Relaxed structures: GaAl2BSb4

In GaAl2BSb4, one Al atom in 8 (site 1 of 2) was replaced by Zn or Ge. All runs used one cell of 32 atoms, in which the atoms and the lattice relaxed.

Zn substituting for Al (site 1 of 2) in GaAl2BSb4 (P3m1), 1 in 8, relaxed in PBEsol (VASP):
{"group": "P3m1", "cell": {"a": 8.284, "c": 13.984}, "sites": [["Al", "1b", "1/3", "2/3", 0.5127], ["Al", "3d", 0.331, 0.1655, 0.5147], ["Al", "3d", 0.5026, 0.0052, 0.2496], ["B", "1a", 0, 0, 0.756], ["B", "3d", 0.0004, 0.5002, 0.7559], ["Ga", "1b", "1/3", "2/3", 0.9933], ["Ga", "3d", 0.3342, 0.1671, 0.9931], ["Sb", "1a", 0, 0, 0.4394], ["Sb", "1a", 0, 0, 0.92], ["Sb", "1b", "1/3", "2/3", 0.1804], ["Sb", "1b", "1/3", "2/3", 0.7055], ["Sb", "3d", 0.0004, 0.5002, 0.92], ["Sb", "3d", 0.3238, 0.1619, 0.179], ["Sb", "3d", 0.3339, 0.1669, 0.7065], ["Sb", "3d", 0.5008, 0.0015, 0.44], ["Zn", "1a", 0, 0, 0.2559]]}

Ge substituting for Al (site 1 of 2) in GaAl2BSb4 (P3m1), 1 in 8, relaxed in PBEsol (VASP):
{"group": "P3m1", "cell": {"a": 8.344, "c": 13.944}, "sites": [["Al", "1b", "1/3", "2/3", 0.5162], ["Al", "3d", 0.0044, 0.5022, 0.2535], ["Al", "3d", 0.3338, 0.1669, 0.5151], ["B", "1a", 0, 0, 0.755], ["B", "3d", 0.0014, 0.5007, 0.7546], ["Ga", "1b", "1/3", "2/3", 0.9885], ["Ga", "3d", 0.334, 0.167, 0.9887], ["Ge", "1a", 0, 0, 0.2487], ["Sb", "1a", 0, 0, 0.4428], ["Sb", "1a", 0, 0, 0.9207], ["Sb", "1b", "1/3", "2/3", 0.1774], ["Sb", "1b", "1/3", "2/3", 0.7079], ["Sb", "3d", 0.0002, 0.5001, 0.9199], ["Sb", "3d", 0.0007, 0.5003, 0.4432], ["Sb", "3d", 0.3325, 0.1663, 0.7076], ["Sb", "3d", 0.3407, 0.1704, 0.1783]]}
